Crystal record: Li2In2Te3S (C2)

This crystal was modelled from CuInS2 (I-42d) by replacing 75% of the S by Te in an ordered pattern, then replacing Cu by Li.

VASP relaxed the cell in PBEsol, with PBE PAW potentials (Li_sv, S, In_d, Te), a 520 eV cutoff, Gaussian smearing of 0.02 eV. That geometry also served for G0W0@r2SCAN (VASP). A copy was also relaxed with the machine-learned potential PET-OMAD-S.

Computing times, on virtual CPUs of a shared Intel Xeon server
Method | k-points | One run
PBEsol (VASP) | 6×6×6 | 3.2 min on 2 CPUs
HSE06 (VASP) | 3×3×3 | 3 min on 16 CPUs
G0W0@r2SCAN (VASP) | 3×3×3 | 31 min on 16 CPUs
evGW0@PBEsol (VASP) | 3×3×3 | 45 min on 16 CPUs
PET-OMAD-S | n/a | under 1 s on 1 CPU
One run is the wall time to compute the 8-atom cell from scratch, at fixed geometry with those k-points, plus any analysis of its bands, orbitals and charges, which differs between methods.

The G0W0@r2SCAN gap is rough, as its basis and k-mesh aren't fully converged. Spin-orbit coupling is left out of the properties listed below, though the crystal holds Te. The formation energy's elemental references include the S8 molecule.

Monoclinic, C2 (No. 5), with a = 13.503 Å, b = 6.325 Å, c = 6.144 Å, β = 115.7°
Te 4c (0.2511, 0.635, 0.227), 2a (0, 0.126, 0)
S 2b (0, 0.617, 1/2)
Li 4c (0.3923, 0.350, 0.175)
In 4c (0.1230, 0.394, 0.385)

At 0 K, PET-OMAD-S finds no imaginary vibration in a supercell of 64 atoms.

Property | Method and value
Band gap (eV) | PBEsol gives 1.38, G0W0@r2SCAN gives 2.64
Formation energy (eV/atom) | PBEsol gives −0.661, PET-OMAD-S gives −0.665
Volume per atom (Å³) | PBEsol gives 29.55, PET-OMAD-S gives 29.51
Bulk modulus (GPa) | PET-OMAD-S gives 28
Harmonic-mean electron mass (m_e) | PBEsol gives 0.203
Harmonic-mean hole mass (m_e) | PBEsol gives 0.33

In PBEsol the gap is direct; the valence edge is mainly Te p; the conduction edge is mainly In s, Te p and Te s. The self-consistent evGW0@PBEsol in the program VASP gives a band gap of 2.51 eV.